Relaxed structures: BaPdAgIn

In BaPdAgIn, every In atom was replaced by Zn, Ga or Cd. Each began in the structure of BaPdAgIn, and the atoms and the lattice relaxed within its symmetry.

BaPdAgIn (R3m), relaxed in PBEsol (our DFT code):
{"group": "R3m", "cell": {"a": 4.707, "c": 16.475}, "sites": [["Ag", "3a", 0, 0, 0.1963], ["Ba", "3a", 0, 0, 0.999], ["In", "3a", 0, 0, 0.4872], ["Pd", "3a", 0, 0, 0.8057]]}

BaPdAgIn (R3m), relaxed in TPSS (VASP):
{"group": "R3m", "cell": {"a": 4.754, "c": 16.614}, "sites": [["Ag", "3a", 0, 0, 0.8032], ["Ba", "3a", 0, 0, 0.0009], ["In", "3a", 0, 0, 0.5125], ["Pd", "3a", 0, 0, 0.1952]]}

BaPdAgIn (R3m), relaxed in r2SCAN-L (VASP):
{"group": "R3m", "cell": {"a": 4.778, "c": 16.786}, "sites": [["Ag", "3a", 0, 0, 0.8022], ["Ba", "3a", 0, 0, 0.0006], ["In", "3a", 0, 0, 0.514], ["Pd", "3a", 0, 0, 0.195]]}

BaPdAgIn (R3m), relaxed in HSE06 (our DFT code):
{"group": "R3m", "cell": {"a": 4.792, "c": 16.764}, "sites": [["Ag", "3a", 0, 0, 0.1948], ["Ba", "3a", 0, 0, 0.9992], ["In", "3a", 0, 0, 0.487], ["Pd", "3a", 0, 0, 0.8072]]}

BaPdAgIn (R3m), relaxed in HISS+SOC (our DFT code):
{"group": "R3m", "cell": {"a": 4.787, "c": 16.766}, "sites": [["Ag", "3a", 0, 0, 0.8061], ["Ba", "3a", 0, 0, 0.001], ["In", "3a", 0, 0, 0.5122], ["Pd", "3a", 0, 0, 0.1924]]}

BaPdAgIn (R3m), relaxed in WC (SIESTA):
{"group": "R3m", "cell": {"a": 4.735, "c": 16.446}, "sites": [["Ag", "3a", 0, 0, 0.1991], ["Ba", "3a", 0, 0, 0.9993], ["In", "3a", 0, 0, 0.4849], ["Pd", "3a", 0, 0, 0.8049]]}

BaPdAgZn (R3m), relaxed in TPSS (VASP):
{"group": "R3m", "cell": {"a": 4.519, "c": 16.65}, "sites": [["Ag", "3a", 0, 0, 0.1968], ["Ba", "3a", 0, 0, 0.0004], ["Pd", "3a", 0, 0, 0.802], ["Zn", "3a", 0, 0, 0.4889]]}

BaPdAgZn (R3m), relaxed in r2SCAN-L (VASP):
{"group": "R3m", "cell": {"a": 4.547, "c": 16.833}, "sites": [["Ag", "3a", 0, 0, 0.8023], ["Ba", "3a", 0, 0, 0.9993], ["Pd", "3a", 0, 0, 0.198], ["Zn", "3a", 0, 0, 0.5122]]}

BaPdAgZn (R3m), relaxed in HISS+SOC (our DFT code):
{"group": "R3m", "cell": {"a": 4.588, "c": 16.724}, "sites": [["Ag", "3a", 0, 0, 0.8048], ["Ba", "3a", 0, 0, 0.0001], ["Pd", "3a", 0, 0, 0.196], ["Zn", "3a", 0, 0, 0.511]]}

BaPdAgZn (R3m), relaxed in WC (SIESTA):
{"group": "R3m", "cell": {"a": 4.49, "c": 16.483}, "sites": [["Ag", "3a", 0, 0, 0.8028], ["Ba", "3a", 0, 0, 0.0004], ["Pd", "3a", 0, 0, 0.1977], ["Zn", "3a", 0, 0, 0.5109]]}

BaPdAgGa (R3m), relaxed in TPSS (VASP):
{"group": "R3m", "cell": {"a": 4.516, "c": 16.935}, "sites": [["Ag", "3a", 0, 0, 0.1969], ["Ba", "3a", 0, 0, 0.0016], ["Ga", "3a", 0, 0, 0.4853], ["Pd", "3a", 0, 0, 0.8043]]}

BaPdAgGa (R3m), relaxed in HSE06 (our DFT code):
{"group": "R3m", "cell": {"a": 4.565, "c": 16.946}, "sites": [["Ag", "3a", 0, 0, 0.8047], ["Ba", "3a", 0, 0, 0.9982], ["Ga", "3a", 0, 0, 0.5148], ["Pd", "3a", 0, 0, 0.1942]]}

BaPdAgGa (R3m), relaxed in HISS+SOC (our DFT code):
{"group": "R3m", "cell": {"a": 4.563, "c": 16.916}, "sites": [["Ag", "3a", 0, 0, 0.1944], ["Ba", "3a", 0, 0, 0.0015], ["Ga", "3a", 0, 0, 0.4861], ["Pd", "3a", 0, 0, 0.8062]]}

BaPdAgGa (R3m), relaxed in WC (SIESTA):
{"group": "R3m", "cell": {"a": 4.497, "c": 16.76}, "sites": [["Ag", "3a", 0, 0, 0.1987], ["Ba", "3a", 0, 0, 0.0017], ["Ga", "3a", 0, 0, 0.4837], ["Pd", "3a", 0, 0, 0.8041]]}

BaPdAgCd (R3m), relaxed in PBEsol (our DFT code):
{"group": "R3m", "cell": {"a": 4.707, "c": 16.196}, "sites": [["Ag", "3a", 0, 0, 0.8039], ["Ba", "3a", 0, 0, 0.0018], ["Cd", "3a", 0, 0, 0.5102], ["Pd", "3a", 0, 0, 0.196]]}

BaPdAgCd (R3m), relaxed in TPSS (VASP):
{"group": "R3m", "cell": {"a": 4.763, "c": 16.353}, "sites": [["Ag", "3a", 0, 0, 0.8033], ["Ba", "3a", 0, 0, 0.0016], ["Cd", "3a", 0, 0, 0.5101], ["Pd", "3a", 0, 0, 0.1968]]}

BaPdAgCd (R3m), relaxed in HSE06 (our DFT code):
{"group": "R3m", "cell": {"a": 4.808, "c": 16.517}, "sites": [["Ag", "3a", 0, 0, 0.8045], ["Ba", "3a", 0, 0, 0.0019], ["Cd", "3a", 0, 0, 0.5109], ["Pd", "3a", 0, 0, 0.1946]]}

BaPdAgCd (R3m), relaxed in HISS+SOC (our DFT code):
{"group": "R3m", "cell": {"a": 4.808, "c": 16.518}, "sites": [["Ag", "3a", 0, 0, 0.195], ["Ba", "3a", 0, 0, 0.9981], ["Cd", "3a", 0, 0, 0.4896], ["Pd", "3a", 0, 0, 0.8056]]}

BaPdAgCd (R3m), relaxed in WC (SIESTA):
{"group": "R3m", "cell": {"a": 4.72, "c": 16.233}, "sites": [["Ag", "3a", 0, 0, 0.8022], ["Ba", "3a", 0, 0, 0.0018], ["Cd", "3a", 0, 0, 0.5111], ["Pd", "3a", 0, 0, 0.1967]]}

BaPdAgCd (R3m), held on the lattice of BaPdAgIn, relaxed in r2SCAN (our DFT code):
{"group": "R3m", "cell": {"a": 4.748, "c": 16.857}, "sites": [["Ag", "3a", 0, 0, 0.8046], ["Ba", "3a", 0, 0, 0.0013], ["Cd", "3a", 0, 0, 0.511], ["Pd", "3a", 0, 0, 0.1949]]}

BaPdAgCd (R3m), held on the lattice of BaPdAgIn, relaxed in PBEsol (our DFT code):
{"group": "R3m", "cell": {"a": 4.708, "c": 16.473}, "sites": [["Ag", "3a", 0, 0, 0.1951], ["Ba", "3a", 0, 0, 0.9984], ["Cd", "3a", 0, 0, 0.4897], ["Pd", "3a", 0, 0, 0.805]]}

BaPdAgCd (R3m), held on the lattice of BaPdAgIn, relaxed in TPSS (VASP):
{"group": "R3m", "cell": {"a": 4.754, "c": 16.612}, "sites": [["Ag", "3a", 0, 0, 0.196], ["Ba", "3a", 0, 0, 0.9986], ["Cd", "3a", 0, 0, 0.4898], ["Pd", "3a", 0, 0, 0.8038]]}

BaPdAgCd (R3m), held on the lattice of BaPdAgIn, relaxed in r2SCAN-L (VASP):
{"group": "R3m", "cell": {"a": 4.778, "c": 16.781}, "sites": [["Ag", "3a", 0, 0, 0.1976], ["Ba", "3a", 0, 0, 0.9989], ["Cd", "3a", 0, 0, 0.4887], ["Pd", "3a", 0, 0, 0.8031]]}

BaPdAgCd (R3m), held on the lattice of BaPdAgIn, relaxed in HSE06 (our DFT code):
{"group": "R3m", "cell": {"a": 4.792, "c": 16.766}, "sites": [["Ag", "3a", 0, 0, 0.1952], ["Ba", "3a", 0, 0, 0.9984], ["Cd", "3a", 0, 0, 0.489], ["Pd", "3a", 0, 0, 0.8056]]}

BaPdAgCd (R3m), held on the lattice of BaPdAgIn, relaxed in HISS+SOC (our DFT code):
{"group": "R3m", "cell": {"a": 4.787, "c": 16.766}, "sites": [["Ag", "3a", 0, 0, 0.1947], ["Ba", "3a", 0, 0, 0.9984], ["Cd", "3a", 0, 0, 0.4894], ["Pd", "3a", 0, 0, 0.8057]]}

BaPdAgCd (R3m), held on the lattice of BaPdAgIn, relaxed in WC (SIESTA):
{"group": "R3m", "cell": {"a": 4.735, "c": 16.446}, "sites": [["Ag", "3a", 0, 0, 0.1967], ["Ba", "3a", 0, 0, 0.9982], ["Cd", "3a", 0, 0, 0.4889], ["Pd", "3a", 0, 0, 0.8044]]}
